Relaxed structures: AgCuS

Biaxial strain was applied to AgCuS in the (010) plane. Positive strain is tensile. The atoms and the rest of the lattice relaxed, so that the only stress is the imposed one.

AgCuS (Cmcm), relaxed in PBEsol+D3(BJ) (GPAW) (doubtful: it relaxed to a cell whose proportions differ from the given one's by over 8%):
{"group": "Cmcm", "cell": {"a": 3.95, "b": 6.572, "c": 7.54}, "sites": [["Ag", "4a", 0, 0, 0], ["Cu", "4c", 0, 0.4234, 0.75], ["S", "4c", 0, 0.2321, 0.25]]}

AgCuS (Cmcm), relaxed in r2SCAN (GPAW):
{"group": "Cmcm", "cell": {"a": 3.948, "b": 6.786, "c": 8.266}, "sites": [["Ag", "4a", 0, 0, 0], ["Cu", "4c", 0, 0.4697, 0.75], ["S", "4c", 0, 0.1933, 0.25]]}

AgCuS (Cmcm), -1.2% biaxial strain in the (010) plane, relaxed in PBE (VASP):
{"group": "Cmcm", "cell": {"a": 3.926, "b": 6.906, "c": 8.367}, "sites": [["Ag", "4a", 0, 0, 0], ["Cu", "4c", 0, 0.4845, 0.25], ["S", "4c", 0, 0.182, 0.75]]}

AgCuS (Cmcm), -1.2% biaxial strain in the (010) plane, relaxed in LDA (SIESTA) (doubtful: it relaxed to a cell whose proportions differ from the given one's by over 8%):
{"group": "Cmcm", "cell": {"a": 3.97, "b": 6.559, "c": 7.398}, "sites": [["Ag", "4a", 0, 0, 0], ["Cu", "4c", 0, 0.4056, 0.75], ["S", "4c", 0, 0.2469, 0.25]]}

AgCuS (Cmcm), -2.4% biaxial strain in the (010) plane, relaxed in PBE (VASP):
{"group": "Cmcm", "cell": {"a": 3.878, "b": 6.975, "c": 8.265}, "sites": [["Ag", "4a", 0, 0, 0], ["Cu", "4c", 0, 0.4848, 0.25], ["S", "4c", 0, 0.1863, 0.75]]}

AgCuS (Cmcm), -2.4% biaxial strain in the (010) plane, relaxed in LDA (SIESTA) (doubtful: it relaxed to a cell whose proportions differ from the given one's by over 8%):
{"group": "Cmcm", "cell": {"a": 3.922, "b": 6.646, "c": 7.308}, "sites": [["Ag", "4a", 0, 0, 0], ["Cu", "4c", 0, 0.4082, 0.75], ["S", "4c", 0, 0.2492, 0.25]]}

AgCuS (Cmcm), -3.6% biaxial strain in the (010) plane, relaxed in PBE (VASP):
{"group": "Cmcm", "cell": {"a": 3.831, "b": 7.049, "c": 8.164}, "sites": [["Ag", "4a", 0, 0, 0], ["Cu", "4c", 0, 0.4854, 0.25], ["S", "4c", 0, 0.1905, 0.75]]}

AgCuS (Cmcm), -3.6% biaxial strain in the (010) plane, relaxed in PBEsol+D3(BJ) (GPAW) (doubtful: it relaxed to a cell whose proportions differ from the given one's by over 8%):
{"group": "Cmcm", "cell": {"a": 3.807, "b": 6.816, "c": 7.272}, "sites": [["Ag", "4a", 0, 0, 0], ["Cu", "4c", 0, 0.4286, 0.25], ["S", "4c", 0, 0.2408, 0.75]]}

AgCuS (Cmcm), -3.6% biaxial strain in the (010) plane, relaxed in r2SCAN (GPAW):
{"group": "Cmcm", "cell": {"a": 3.807, "b": 7.004, "c": 7.968}, "sites": [["Ag", "4a", 0, 0, 0], ["Cu", "4c", 0, 0.4718, 0.25], ["S", "4c", 0, 0.2051, 0.75]]}

AgCuS (Cmcm), -3.6% biaxial strain in the (010) plane, relaxed in LDA (SIESTA) (doubtful: it relaxed to a cell whose proportions differ from the given one's by over 8%):
{"group": "Cmcm", "cell": {"a": 3.874, "b": 6.727, "c": 7.218}, "sites": [["Ag", "4a", 0, 0, 0], ["Cu", "4c", 0, 0.4086, 0.25], ["S", "4c", 0, 0.253, 0.75]]}

AgCuS (Cmcm), -3.6% biaxial strain in the (010) plane, other dimensions held, relaxed in PBE (VASP):
{"group": "Cmcm", "cell": {"a": 3.831, "b": 6.838, "c": 8.164}, "sites": [["Ag", "4a", 0, 0, 0], ["Cu", "4c", 0, 0.473, 0.25], ["S", "4c", 0, 0.1973, 0.75]]}

AgCuS (Cmcm), -3.6% biaxial strain in the (010) plane, other dimensions held, relaxed in LDA (SIESTA) (doubtful: it relaxed to a cell whose proportions differ from the given one's by over 8%):
{"group": "Cmcm", "cell": {"a": 3.874, "b": 6.464, "c": 7.218}, "sites": [["Ag", "4a", 0, 0, 0], ["Cu", "4c", 0, 0.3808, 0.75], ["S", "4c", 0, 0.2732, 0.25]]}
